Relaxed structures from a DFT study of interstitial Ru in CdSe (P63mc)

They can include metastable forms and reference structures, such as a clean host or a free molecule. Learned potentials proposed many of the starting structures, and made any amorphous part.

A periodic cell (Cd48RuSe48, atomic moments summing to 1.8 μB), relaxed in r2SCAN+rVV10:
97
Lattice="0 0 14.0861 12.9489 7.476 0 0 14.9521 0" pbc="T T T"
Cd 0.007 9.984 0.02
Cd 8.648 9.964 0.018
Cd 4.308 17.437 0.023
Ru 0.038 0.024 2.322
Se 0.01 2.618 2.519
Se 10.724 6.192 2.507
Se 2.274 13.658 2.512
Se 6.481 6.231 2.625
Se 2.172 6.255 2.625
Se 4.345 9.97 2.625
Se 6.501 13.705 2.625
Se 10.808 13.734 2.626
Se 8.634 17.449 2.624
Se 4.286 2.477 2.665
Se 0.014 10.032 2.662
Se 8.692 9.951 2.66
Cd 4.319 4.985 3.487
Cd 6.509 8.724 3.487
Cd 2.167 8.752 3.486
Cd 8.664 12.457 3.485
Cd 6.472 16.201 3.484
Cd 10.809 16.231 3.49
Cd 2.147 1.242 3.629
Cd 8.591 4.959 3.557
Cd 0.014 5.085 3.572
Cd 10.837 8.716 3.609
Cd 4.404 12.425 3.568
Cd 0.024 12.51 3.612
Se 4.338 5.004 6.135
Se 2.177 8.714 6.135
Se 6.476 8.731 6.135
Se 8.641 12.476 6.134
Se 6.504 16.204 6.133
Se 10.802 16.19 6.137
Se 0.014 4.993 6.191
Se 10.777 8.742 6.223
Se 0.016 12.435 6.226
Se 4.332 12.464 6.188
Se 2.204 16.222 6.242
Se 8.646 19.94 6.181
Cd 0.012 2.493 7.04
Cd 2.189 6.236 7.044
Cd 6.483 6.25 7.033
Cd 0.016 9.918 7.037
Cd 4.321 9.958 7.037
Cd 8.599 10.002 7.037
Cd 2.171 13.712 7.046
Cd 6.499 13.725 7.035
Cd 10.788 13.711 7.044
Cd 8.658 17.436 7.034
Cd 4.39 17.484 7.039
Cd 10.809 21.189 7.039
Se 0.005 2.511 9.675
Se 2.178 6.235 9.684
Se 6.473 6.241 9.675
Se 0.013 9.935 9.672
Se 4.325 9.955 9.677
Se 8.612 9.991 9.672
Se 2.183 13.698 9.679
Se 6.495 13.718 9.677
Se 10.79 13.714 9.683
Se 8.645 17.431 9.676
Se 4.366 17.47 9.672
Se 10.787 21.176 9.675
Cd 2.189 1.263 10.459
Cd 10.779 8.734 10.484
Cd 0.008 12.44 10.482
Cd 4.35 12.447 10.541
Cd 8.62 19.925 10.534
Cd 0.008 5.007 10.551
Cd 4.327 4.993 10.585
Cd 2.172 8.722 10.582
Cd 6.483 8.722 10.577
Cd 8.642 12.468 10.58
Cd 6.49 16.197 10.584
Cd 10.799 16.201 10.581
Se 10.761 8.738 13.12
Se 0.001 12.425 13.119
Se 2.203 16.22 13.1
Se 0.002 4.966 13.183
Se 4.324 4.981 13.224
Se 2.154 8.717 13.22
Se 6.48 8.732 13.217
Se 4.31 12.462 13.175
Se 8.63 12.458 13.22
Se 6.476 16.202 13.223
Se 10.806 16.195 13.22
Se 8.632 19.932 13.17
Cd 0.011 2.425 13.974
Cd 2.117 13.739 13.965
Cd 10.821 21.197 13.955
Cd 2.149 6.213 14.064
Cd 6.491 6.234 14.064
Cd 4.311 9.981 14.063
Cd 6.458 13.701 14.064
Cd 10.805 13.691 14.065
Cd 8.646 17.449 14.063

A periodic cell (Cd48RuSe48, charge +1, atomic moments summing to 2.8 μB), relaxed in r2SCAN+rVV10:
97
Lattice="0 0 14.0861 12.9489 7.476 0 0 14.9521 0" pbc="T T T"
Ru 12.946 7.495 0.845
Se 4.335 2.515 2.615
Se 2.161 6.213 2.628
Se 6.498 6.257 2.63
Se 12.947 9.897 2.553
Se 0.001 9.952 2.62
Se 4.298 10 2.619
Se 8.615 9.987 2.617
Se 6.461 13.741 2.62
Se 10.789 13.689 2.63
Se 2.054 13.764 2.607
Se 8.655 17.476 2.629
Se 10.902 21.234 2.607
Cd 0.001 4.95 3.483
Cd 4.344 5.002 3.505
Cd 8.683 5.03 3.473
Cd 2.161 8.709 3.496
Cd 6.454 8.754 3.503
Cd 4.278 12.51 3.453
Cd 8.606 12.475 3.504
Cd 6.494 16.234 3.507
Cd 10.792 16.184 3.502
Cd 2.212 1.3 3.557
Cd 10.74 8.768 3.554
Cd 0.008 12.384 3.611
Se 4.324 4.983 6.144
Se 8.647 5.005 6.119
Se 2.157 8.73 6.134
Se 6.479 8.741 6.142
Se 4.302 12.482 6.104
Se 8.621 12.458 6.141
Se 12.947 12.455 6.125
Se 6.464 16.219 6.146
Se 10.79 16.207 6.138
Se 2.152 1.264 6.183
Se 10.792 8.736 6.181
Se 0 12.462 6.227
Cd 2.163 6.236 6.989
Cd 6.478 6.244 6.996
Cd 0.001 9.947 7.042
Cd 4.315 9.989 6.989
Cd 2.176 13.72 7.048
Cd 6.465 13.719 6.991
Cd 10.782 13.71 6.989
Cd 8.632 17.46 6.996
Cd 4.317 2.506 7.059
Cd 10.778 6.244 7.058
Cd 8.627 9.979 7.052
Cd 12.945 9.985 7.061
Se 6.455 6.238 9.643
Se 2.17 6.251 9.635
Se 4.321 9.971 9.637
Se 6.481 13.718 9.639
Se 10.766 13.729 9.635
Se 8.615 17.445 9.643
Se 4.282 2.486 9.705
Se 10.78 6.246 9.703
Se 8.649 9.963 9.698
Se 12.939 9.983 9.705
Se 2.158 13.725 9.695
Se 12.943 17.44 9.684
Cd 4.307 4.992 10.532
Cd 8.605 4.982 10.492
Cd 2.169 8.733 10.525
Cd 6.471 8.724 10.524
Cd 4.331 12.46 10.484
Cd 8.628 12.469 10.525
Cd 12.941 12.508 10.458
Cd 6.463 16.201 10.527
Cd 10.769 16.209 10.531
Cd 12.946 19.935 10.515
Cd 2.13 1.251 10.602
Cd 10.799 8.728 10.602
Se 8.503 4.938 13.147
Se 4.43 12.418 13.14
Se 12.934 12.701 13.113
Se 4.277 4.956 13.18
Se 6.506 8.711 13.173
Se 2.168 8.774 13.174
Se 8.653 12.432 13.175
Se 6.42 16.196 13.175
Se 10.76 16.253 13.178
Se 12.941 19.951 13.181
Se 2.024 1.225 13.275
Se 10.888 8.699 13.274
Cd 12.923 10.309 13.974
Cd 2.311 13.559 14.007
Cd 10.623 21.034 14.011
Cd 4.246 2.46 14.064
Cd 6.396 6.24 14.082
Cd 2.204 6.304 14.08
Cd 4.355 9.938 14.067
Cd 8.67 9.94 14.066
Cd 6.537 13.724 14.069
Cd 10.717 13.785 14.084
Cd 8.573 17.414 14.081
Cd 12.941 17.448 14.069

A periodic cell (Cd48RuSe48, charge +3, atomic moments summing to 1 μB), relaxed in r2SCAN+rVV10:
97
Lattice="0 0 14.0861 12.9489 7.476 0 0 14.9521 0" pbc="T T T"
Cd 4.192 2.454 0.026
Cd 8.7 9.944 0.015
Cd 12.927 17.602 0.022
Ru 12.922 7.515 0.923
Se 11.131 6.437 2.431
Se 0.016 2.182 2.459
Se 1.841 13.913 2.503
Se 4.35 2.554 2.647
Se 2.144 6.2 2.615
Se 6.47 6.339 2.607
Se 4.221 10.008 2.623
Se 8.582 10.016 2.639
Se 10.731 13.673 2.614
Se 6.393 13.761 2.616
Se 12.928 17.435 2.644
Se 8.679 17.455 2.61
Cd 4.346 5.042 3.534
Cd 2.107 8.685 3.547
Cd 4.266 12.487 3.486
Cd 8.534 12.499 3.545
Cd 12.914 12.536 3.503
Cd 6.5 16.245 3.53
Cd 10.808 16.156 3.547
Cd 8.408 4.902 3.57
Cd 6.406 8.83 3.555
Cd 10.668 8.821 3.625
Cd 2.286 1.351 3.67
Cd 12.937 19.822 3.677
Se 12.912 12.421 6.116
Se 4.218 12.52 6.108
Se 4.291 4.986 6.161
Se 8.634 5.035 6.155
Se 2.094 8.748 6.173
Se 10.768 8.749 6.219
Se 6.457 8.778 6.175
Se 8.587 12.466 6.168
Se 6.421 16.244 6.158
Se 10.787 16.233 6.17
Se 2.132 1.272 6.259
Se 12.92 19.956 6.267
Cd 2.126 6.242 6.986
Cd 6.427 6.275 7.003
Cd 4.266 10.003 6.985
Cd 6.422 13.738 6.974
Cd 10.754 13.729 6.981
Cd 8.603 17.454 6.998
Cd 4.292 2.526 7.131
Cd 10.774 6.27 7.107
Cd 8.605 9.998 7.111
Cd 12.921 9.979 7.128
Cd 2.114 13.741 7.144
Cd 12.918 17.459 7.145
Se 2.129 6.282 9.63
Se 6.392 6.264 9.643
Se 4.295 9.974 9.629
Se 6.474 13.73 9.621
Se 10.737 13.768 9.625
Se 8.579 17.429 9.639
Se 4.23 2.49 9.777
Se 10.728 6.243 9.756
Se 8.658 9.962 9.76
Se 12.907 10.003 9.77
Se 2.133 13.726 9.787
Se 12.916 17.539 9.79
Cd 8.519 4.966 10.426
Cd 4.348 12.46 10.442
Cd 12.9 12.552 10.436
Cd 4.252 5.015 10.538
Cd 6.444 8.75 10.525
Cd 2.138 8.756 10.526
Cd 8.615 12.487 10.517
Cd 6.429 16.202 10.534
Cd 10.751 16.236 10.54
Cd 2.078 1.252 10.658
Cd 10.797 8.709 10.655
Cd 12.9 20.028 10.658
Se 8.349 4.856 13.087
Se 4.524 12.343 13.099
Se 12.923 12.77 13.092
Se 4.177 4.941 13.191
Se 6.552 8.696 13.181
Se 2.123 8.877 13.182
Se 8.717 12.425 13.174
Se 6.332 16.148 13.186
Se 10.772 16.358 13.192
Se 1.918 1.145 13.39
Se 10.969 8.619 13.387
Se 12.924 20.246 13.405
Cd 10.366 6.048 13.995
Cd 12.9 10.416 13.974
Cd 2.516 13.526 14.042
Cd 6.302 6.226 14.053
Cd 2.171 6.403 14.066
Cd 4.383 9.884 14.076
Cd 6.592 13.681 14.069
Cd 10.726 13.877 14.065
Cd 8.495 17.352 14.058

A periodic cell (Cd24RuSe24, atomic moments summing to 1.8 μB), relaxed in r2SCAN+rVV10:
49
Lattice="8.6326 0 -7.0431 -4.3163 7.476 -7.0431 4.3163 7.476 7.0431" pbc="T T T"
Cd 4.402 4.974 -10.359
Se 6.434 8.688 -8.048
Se 2.138 8.686 -7.926
Se 4.371 5.001 -7.761
Cd 4.314 9.962 -7.144
Cd 8.441 10.09 -7.102
Cd 6.471 13.606 -7.095
Cd 4.29 2.481 -6.994
Cd 2.159 6.216 -7.001
Cd 6.546 6.29 -6.976
Ru 6.735 11.166 -4.658
Se 8.878 9.895 -4.511
Se 0.058 9.953 -4.468
Se 4.337 9.977 -4.505
Se 6.466 13.749 -4.466
Se 4.345 2.518 -4.358
Se 8.652 2.495 -4.448
Se -2.18 6.208 -4.406
Se 2.18 6.257 -4.362
Se 6.503 6.324 -4.35
Cd 8.647 4.992 -3.604
Cd -2.113 8.724 -3.641
Cd 2.197 1.233 -3.533
Cd 6.513 1.295 -3.501
Cd 0.003 5.018 -3.526
Cd 4.36 5.022 -3.532
Cd 2.205 8.749 -3.494
Cd 4.361 12.435 -3.409
Cd 6.594 8.767 -3.345
Se 8.611 4.972 -0.969
Se 0.02 12.519 -1.029
Se 2.144 1.234 -0.886
Se -0.005 4.982 -0.882
Se 4.314 5.006 -0.885
Se 2.051 8.793 -0.881
Se 10.747 8.682 -0.821
Se 4.313 12.442 -0.799
Se 6.43 8.706 -0.747
Cd 4.301 2.5 -0.064
Cd 2.15 6.288 -0.083
Cd -0.024 2.481 -0.048
Cd 6.496 6.181 0.023
Cd 4.219 9.934 0.044
Cd 2.131 13.698 -0.001
Se 2.184 6.212 2.566
Se 6.562 6.22 2.653
Se 4.355 9.981 2.684
Cd 4.362 4.979 3.378
Cd 2.325 8.605 3.628

A periodic cell (Cd48RuSe48, atomic moments summing to 1.8 μB), relaxed in r2SCAN+rVV10:
97
Lattice="0 0 14.0861 12.9489 7.476 0 0 14.9521 0" pbc="T T T"
Cd 0.025 2.506 0.037
Cd 2.181 6.222 0.029
Cd 6.489 6.174 0.041
Cd 0.012 9.987 0.028
Cd 4.327 9.976 0.028
Cd 8.63 9.981 0.023
Cd 2.151 13.719 0.021
Cd 6.477 13.698 0.022
Cd 10.861 13.741 0.04
Cd 4.314 17.439 0.031
Cd 8.656 17.439 0.032
Cd 10.797 21.165 0.04
Se 0.001 2.5 2.674
Se 4.306 2.497 2.668
Se 2.16 6.223 2.667
Se 6.477 6.2 2.671
Se 4.299 9.966 2.66
Se 8.639 9.969 2.658
Se 2.139 13.721 2.656
Se 6.466 13.718 2.657
Se 10.826 13.729 2.669
Se 8.638 17.442 2.669
Se 12.942 17.455 2.666
Se 10.787 21.176 2.676
Cd 2.141 8.715 3.528
Cd 6.471 8.712 3.467
Cd 10.795 8.72 3.541
Cd 4.301 12.467 3.484
Cd 8.647 12.478 3.457
Cd 6.47 16.21 3.531
Cd 2.155 1.249 3.555
Cd 0.007 4.983 3.566
Cd 4.312 4.985 3.558
Cd 0.001 12.462 3.554
Cd 10.792 16.208 3.562
Cd 8.635 19.929 3.563
Se 6.441 8.689 6.101
Se 4.288 12.473 6.119
Se 8.656 12.509 6.092
Se 2.127 1.247 6.196
Se 4.312 4.985 6.198
Se 8.626 4.981 6.203
Se 2.125 8.72 6.162
Se 10.707 8.763 6.176
Se 12.943 12.457 6.205
Se 6.453 16.206 6.165
Se 10.783 16.202 6.201
Se 12.935 19.961 6.194
Cd 10.771 6.278 7.049
Cd 4.311 9.976 6.957
Cd 8.498 10.051 7.022
Cd 6.472 13.682 6.967
Cd 4.294 2.485 7.057
Cd 2.156 6.237 7.06
Cd 6.472 6.243 7.074
Cd 12.887 9.95 7.053
Cd 2.163 13.704 7.08
Cd 10.782 13.705 7.082
Cd 8.611 17.431 7.06
Cd 12.938 17.468 7.056
Ru 6.653 11.133 9.397
Se 8.826 9.881 9.639
Se 4.266 9.95 9.597
Se 6.459 13.779 9.604
Se 0.044 2.495 9.704
Se 4.339 2.507 9.706
Se 2.167 6.233 9.71
Se 6.485 6.266 9.727
Se 0.015 9.963 9.705
Se 2.207 13.69 9.725
Se 10.779 13.706 9.732
Se 8.645 17.447 9.71
Se 10.818 21.153 9.702
Cd 0.001 4.989 10.578
Cd 4.333 5 10.583
Cd 8.636 4.991 10.579
Cd 2.134 8.7 10.633
Cd 4.364 12.434 10.631
Cd 0.041 12.45 10.579
Cd 2.199 16.187 10.578
Cd 10.806 16.204 10.584
Cd 6.488 16.257 10.637
Cd 10.958 8.631 10.682
Cd 6.519 8.72 10.699
Cd 8.665 12.459 10.703
Se 2.164 1.25 13.226
Se 0.026 4.986 13.225
Se 4.325 4.972 13.23
Se 0.006 12.467 13.226
Se 10.813 16.214 13.23
Se 8.65 19.922 13.226
Se 2.169 8.723 13.261
Se 6.48 8.686 13.316
Se 10.803 8.721 13.292
Se 4.314 12.464 13.258
Se 8.678 12.49 13.318
Se 6.485 16.196 13.262

A periodic cell (Cd48RuSe48, atomic moments summing to 1.8 μB), relaxed in r2SCAN+rVV10:
97
Lattice="0 0 14.0861 12.9489 7.476 0 0 14.9521 0" pbc="T T T"
Cd 0.03 2.534 0.03
Cd 2.205 6.253 0.009
Cd 10.765 6.251 0.012
Cd 2.108 13.718 0.028
Cd 6.482 13.684 0.013
Cd 10.844 13.714 0.03
Cd 4.32 17.398 0.013
Cd 8.633 17.402 0.024
Cd 12.921 17.477 0.032
Ru 6.478 8.76 1.08
Se 2.146 6.224 2.649
Se 4.322 2.512 2.661
Se 6.478 6.366 2.747
Se 4.459 9.905 2.702
Se 8.505 9.903 2.676
Se 0.032 9.968 2.672
Se 12.933 9.969 2.671
Se 2.178 13.702 2.667
Se 6.483 13.746 2.65
Se 10.783 13.702 2.67
Se 8.64 17.466 2.665
Se 10.819 21.176 2.652
Cd 2.162 1.254 3.529
Cd 4.328 5.018 3.497
Cd 8.629 5.025 3.491
Cd 2.227 8.722 3.476
Cd 10.734 8.727 3.469
Cd 4.355 12.43 3.47
Cd 8.607 12.42 3.467
Cd 12.942 12.462 3.549
Cd 10.801 16.208 3.526
Cd 0.022 12.46 3.552
Cd 6.479 16.232 3.551
Cd 6.493 8.741 4.015
Se 2.143 8.711 6.136
Se 10.818 8.715 6.132
Se 4.322 12.498 6.132
Se 8.634 12.495 6.13
Se 8.671 19.925 6.148
Se 2.163 1.253 6.175
Se 0.01 4.995 6.194
Se 4.29 4.972 6.152
Se 0.003 12.466 6.197
Se 6.479 16.211 6.195
Se 10.795 16.208 6.173
Se 6.485 8.732 6.573
Cd 0.006 2.497 7.05
Cd 6.483 6.097 7.036
Cd 4.205 10.047 7.045
Cd 10.792 13.717 7.044
Cd 4.314 2.494 7.072
Cd 2.168 6.244 7.083
Cd 10.794 6.245 7.073
Cd 0.006 9.967 7.052
Cd 8.763 10.05 7.054
Cd 2.165 13.716 7.055
Cd 6.478 13.711 7.059
Cd 8.645 17.447 7.072
Se 0.011 2.505 9.695
Se 4.327 2.514 9.715
Se 2.169 6.24 9.723
Se 6.487 6.165 9.669
Se 10.797 6.24 9.715
Se 0.016 9.976 9.698
Se 4.239 10.036 9.68
Se 8.738 10.038 9.69
Se 2.165 13.727 9.7
Se 6.481 13.72 9.703
Se 10.801 13.729 9.691
Se 8.649 17.465 9.715
Cd 6.489 8.759 10.033
Cd 2.168 1.266 10.576
Cd 4.321 5.003 10.622
Cd 8.651 5 10.623
Cd 2.151 8.718 10.622
Cd 10.83 8.716 10.614
Cd 0.016 12.465 10.571
Cd 4.322 12.505 10.61
Cd 8.643 12.514 10.606
Cd 12.944 12.468 10.575
Cd 6.488 16.217 10.575
Cd 10.807 16.216 10.58
Se 6.455 8.646 12.745
Se 2.149 1.245 13.22
Se 0.039 5.007 13.217
Se 10.827 8.746 13.249
Se 4.287 12.5 13.246
Se 8.671 12.491 13.242
Se 6.479 16.176 13.217
Se 10.8 16.196 13.224
Se 12.921 19.95 13.214
Se 4.332 4.947 13.257
Se 2.134 8.752 13.256
Se 8.635 19.9 13.258
Cd 8.589 9.954 13.917
Cd 4.353 9.977 13.962
Cd 6.485 6.234 14.066

A periodic cell (Cd24RuSe24, charge +1, atomic moments summing to 2.7 μB), relaxed in r2SCAN+rVV10:
49
Lattice="8.6326 0 -7.0431 -4.3163 7.476 -7.0431 4.3163 7.476 7.0431" pbc="T T T"
Cd 4.366 5.022 -10.634
Se 4.281 4.958 -7.998
Se 2.125 8.745 -7.971
Se 6.464 8.768 -7.983
Cd 8.605 2.522 -7.085
Cd 2.162 6.256 -7.146
Cd 6.321 6.313 -7.064
Cd 4.292 9.946 -7.103
Cd 4.324 2.527 -7.002
Cd -0.022 9.912 -7.003
Cd 8.594 9.986 -7.037
Ru 4.431 7.247 -4.695
Se 2.086 6.283 -4.464
Se 4.319 2.547 -4.367
Se 8.62 2.457 -4.438
Se -2.1 6.239 -4.44
Se 6.674 6.28 -4.392
Se 4.298 9.888 -4.428
Se -0.008 10.013 -4.375
Se 8.642 9.996 -4.402
Se 6.474 13.681 -4.415
Cd 6.457 1.225 -3.568
Cd -2.155 8.718 -3.576
Cd 2.2 1.229 -3.499
Cd 10.784 8.759 -3.485
Cd 4.339 12.468 -3.487
Cd 8.81 4.843 -3.418
Cd -0.065 4.924 -3.429
Cd 2.053 8.765 -3.383
Cd 6.569 8.817 -3.351
Cd 4.324 4.917 -3.284
Se 2.131 1.257 -0.865
Se 10.761 8.731 -0.852
Se 4.309 12.442 -0.868
Se -0.017 12.468 -0.866
Se -0.097 5.04 -0.821
Se 8.593 4.991 -0.824
Se 2.143 8.732 -0.786
Se 6.467 8.737 -0.76
Se 4.251 4.968 -0.707
Cd 6.437 6.23 0.038
Cd 10.778 6.238 -0.013
Cd 2.148 13.709 -0.041
Cd 2.064 6.235 0.059
Cd 4.298 9.985 0.064
Se 6.506 6.216 2.673
Se 2.161 6.266 2.693
Se 4.345 9.956 2.698
Cd 4.325 5.025 3.543

A periodic cell (Cd48RuSe48, charge +1, atomic moments summing to 2.7 μB), relaxed in r2SCAN+rVV10:
97
Lattice="0 0 14.0861 12.9489 7.476 0 0 14.9521 0" pbc="T T T"
Cd 0.003 2.473 0.017
Cd 2.114 6.229 0.041
Cd 6.483 6.216 0.033
Cd 4.307 9.977 0.032
Cd 8.672 9.983 0.035
Cd 2.15 13.688 0.016
Cd 6.471 13.688 0.014
Cd 10.777 13.703 0.017
Cd 4.307 17.361 0.044
Cd 8.622 17.414 0.041
Cd 12.909 17.457 0.029
Cd 10.796 21.182 0.038
Se 2.131 6.226 2.672
Se 6.476 6.224 2.666
Se 10.774 6.226 2.671
Se 4.306 9.976 2.661
Se 8.65 9.976 2.664
Se 12.946 9.958 2.654
Se 2.145 13.697 2.654
Se 6.466 13.698 2.652
Se 10.78 13.707 2.653
Se 4.308 17.404 2.671
Se 8.615 17.44 2.674
Se 12.916 17.454 2.659
Cd 4.305 4.96 3.458
Cd 2.133 8.735 3.478
Cd 6.479 8.73 3.471
Cd 10.793 8.715 3.54
Cd 12.919 12.443 3.527
Cd 4.306 12.471 3.53
Cd 8.623 12.465 3.531
Cd 2.142 16.182 3.541
Cd 6.469 16.179 3.547
Cd 10.773 16.191 3.536
Cd 12.937 19.941 3.538
Cd 8.626 19.927 3.555
Se 4.291 4.943 6.106
Se 2.135 8.753 6.128
Se 6.48 8.758 6.121
Se 8.573 5.004 6.195
Se 10.785 8.716 6.183
Se 4.301 12.477 6.173
Se 8.628 12.463 6.174
Se 12.926 12.451 6.17
Se 2.151 16.189 6.184
Se 6.46 16.188 6.19
Se 10.771 16.207 6.179
Se 12.919 19.94 6.18
Cd 2.155 6.247 6.902
Cd 10.752 6.222 7.036
Cd 6.383 6.276 6.978
Cd 4.309 9.975 6.955
Cd 8.634 9.973 7.033
Cd 12.944 9.96 7.034
Cd 2.132 13.698 7.039
Cd 6.471 13.698 7.041
Cd 10.78 13.716 7.031
Cd 4.305 17.434 7.049
Cd 12.93 17.449 7.032
Cd 8.612 17.46 7.025
Ru 4.423 7.209 9.347
Se 2.082 6.291 9.601
Se 4.318 9.868 9.642
Se 0.031 2.452 9.683
Se 4.326 2.507 9.704
Se 6.675 6.26 9.668
Se 8.672 9.998 9.684
Se 2.184 13.672 9.687
Se 6.473 13.667 9.689
Se 10.822 13.701 9.681
Se 8.618 17.376 9.679
Se 12.916 17.474 9.683
Se 10.803 21.188 9.688
Cd 10.805 8.72 10.586
Cd 4.326 12.442 10.585
Cd 12.894 12.377 10.601
Cd 0.012 12.479 10.586
Cd 8.658 12.482 10.579
Cd 2.187 16.163 10.576
Cd 6.452 16.153 10.587
Cd 10.794 16.176 10.585
Cd 2.049 8.777 10.667
Cd 6.598 8.788 10.704
Cd 8.817 19.784 10.654
Cd 4.341 4.888 10.775
Se 10.793 8.71 13.221
Se 4.309 12.444 13.211
Se 12.938 12.448 13.221
Se 8.629 12.456 13.215
Se 2.148 16.173 13.211
Se 6.473 16.177 13.221
Se 10.778 16.19 13.221
Se 12.937 19.933 13.222
Se 2.14 8.724 13.268
Se 6.484 8.726 13.298
Se 8.633 19.917 13.255
Se 4.299 4.944 13.357

A periodic cell (Cd24RuSe24, charge +1, atomic moments summing to 2.6 μB), relaxed in r2SCAN+rVV10:
49
Lattice="8.6326 0 -7.0431 -4.3163 7.476 -7.0431 4.3163 7.476 7.0431" pbc="T T T"
Cd 4.315 5.043 -10.527
Se 4.271 4.984 -7.892
Se 2.113 8.704 -7.926
Se 6.446 8.714 -7.909
Cd 6.457 6.219 -7.058
Cd 4.274 9.944 -7.078
Cd 8.585 10.005 -7.089
Cd 2.105 6.221 -7.035
Cd 8.498 2.562 -6.919
Cd 0.054 9.957 -6.908
Se 6.457 6.24 -4.414
Se 2.155 6.314 -4.402
Se 4.285 10.06 -4.434
Se 8.733 10.056 -4.439
Se 6.499 13.744 -4.422
Se 4.2 2.481 -4.327
Se 8.585 2.54 -4.301
Se -2.127 6.253 -4.293
Se 0.035 10.068 -4.292
Cd 6.519 8.812 -3.855
Cd 4.308 12.557 -3.586
Cd 6.423 1.257 -3.523
Cd 0.056 5.024 -3.493
Cd 4.276 5.029 -3.547
Cd 8.63 5.052 -3.506
Cd -2.15 8.788 -3.518
Cd 2.187 8.78 -3.477
Cd 2.19 1.295 -2.911
Se 6.311 8.542 -1.168
Se 4.235 4.897 -0.897
Se -0.012 4.983 -0.861
Se 8.66 4.973 -0.867
Se 10.796 8.731 -0.945
Se -0.009 12.493 -0.914
Se 4.28 12.472 -0.926
Se 2.108 8.716 -0.842
Se 2.098 1.215 -0.414
Cd 8.616 9.937 -0.206
Cd 6.427 6.082 -0.133
Cd 4.27 9.985 -0.108
Cd 2.144 6.224 0.012
Cd 10.799 6.259 -0.014
Cd 2.134 13.563 0.136
Ru 6.599 8.906 1.341
Se 2.161 6.27 2.644
Se 6.506 6.465 2.584
Se 4.5 9.989 2.654
Cd 2.256 8.769 3.436
Cd 4.372 5.124 3.487

A periodic cell (Cd24RuSe24, charge +1, atomic moments summing to 2.8 μB), relaxed in r2SCAN+rVV10:
49
Lattice="8.6326 0 -7.0431 -4.3163 7.476 -7.0431 4.3163 7.476 7.0431" pbc="T T T"
Ru 4.317 7.48 -13.205
Se 4.33 4.951 -7.904
Se 2.105 8.669 -7.905
Se 6.504 8.781 -7.851
Cd -1.953 6.162 -7.096
Cd 4.371 2.456 -7.017
Cd 2.198 6.195 -7.003
Cd 6.417 6.286 -7.016
Cd 4.268 9.863 -7.002
Cd -0.014 9.971 -6.991
Cd 8.668 10.032 -6.961
Se 6.554 13.749 -4.498
Se 8.668 2.37 -4.433
Se 4.326 2.527 -4.38
Se 6.454 6.229 -4.386
Se -2.23 6.322 -4.413
Se 2.144 6.27 -4.375
Se 0.049 10.027 -4.352
Se 4.364 9.984 -4.375
Se 8.676 9.949 -4.328
Cd 8.61 4.929 -3.615
Cd -0.033 5.017 -3.583
Cd 4.363 12.494 -3.576
Cd 2.169 1.292 -3.519
Cd 6.44 1.264 -3.489
Cd 4.289 5.009 -3.491
Cd 6.503 8.709 -3.488
Cd 2.199 8.762 -3.495
Cd 8.635 12.428 -3.489
Cd 10.819 8.68 -3.445
Cd -2.063 8.779 -3.426
Cd 0.031 12.506 -3.446
Se 8.414 4.839 -0.959
Se 2.147 1.242 -0.861
Se 4.239 4.974 -0.851
Se -0.043 5.113 -0.924
Se 4.417 12.382 -0.924
Se 10.848 8.62 -0.782
Se 6.517 8.699 -0.844
Se 2.149 8.761 -0.85
Se -0.034 12.555 -0.774
Cd 0.026 2.698 -0.077
Cd 10.503 6.038 -0.127
Cd 6.374 6.221 0.035
Cd 2.135 6.282 0.038
Cd 4.349 9.902 0.029
Se 2.156 6.205 2.685
Se 6.495 6.265 2.681
Se 4.3 9.982 2.678

A periodic cell (Cd24RuSe24, charge +3, net moment 1 μB), relaxed in HSE06:
49
Lattice="8.6326 0 -7.0431 -4.3163 7.476 -7.0431 4.3163 7.476 7.0431" pbc="T T T"
Ru 4.359 7.517 -13.195
Cd 4.387 4.882 -10.433
Se 2.036 8.676 -7.884
Se 4.433 4.889 -7.84
Se 6.544 8.897 -7.831
Cd -1.754 6.045 -7.085
Cd 2.328 6.217 -7.032
Cd 6.431 6.397 -7.033
Cd 4.226 9.842 -7.044
Cd 4.428 2.383 -6.906
Cd -0.095 9.954 -6.9
Cd 8.721 10.131 -6.896
Se 6.913 13.908 -4.67
Se 8.685 2.137 -4.602
Se -2.428 6.501 -4.555
Se 6.419 6.212 -4.413
Se 2.135 6.312 -4.417
Se 4.429 9.93 -4.421
Se 4.251 2.493 -4.287
Se 8.746 9.919 -4.276
Se 0.126 10.106 -4.285
Cd -0.003 5.038 -3.661
Cd 8.59 5.006 -3.663
Cd 4.249 5.008 -3.492
Cd 6.57 8.683 -3.467
Cd 2.251 8.769 -3.462
Cd 4.104 12.319 -3.539
Cd 2.091 1.294 -3.367
Cd 6.393 1.301 -3.44
Cd -1.968 8.88 -3.381
Se 8.381 4.794 -1.037
Se -0.035 5.284 -1.025
Se 4.58 12.339 -0.974
Se 4.187 4.926 -0.854
Se 6.607 8.65 -0.835
Se 2.19 8.856 -0.829
Se 1.962 1.16 -0.655
Se 11.009 8.561 -0.664
Se 0.036 12.739 -0.675
Cd -0.053 2.935 -0.123
Cd 10.414 5.95 -0.1
Cd 6.331 6.171 -0.022
Cd 2.177 6.371 0.009
Cd 4.451 9.859 0.04
Se 6.508 6.324 2.646
Se 2.17 6.172 2.662
Se 4.287 10 2.69
Cd 4.383 5.114 3.639
Cd 2.24 8.625 3.651
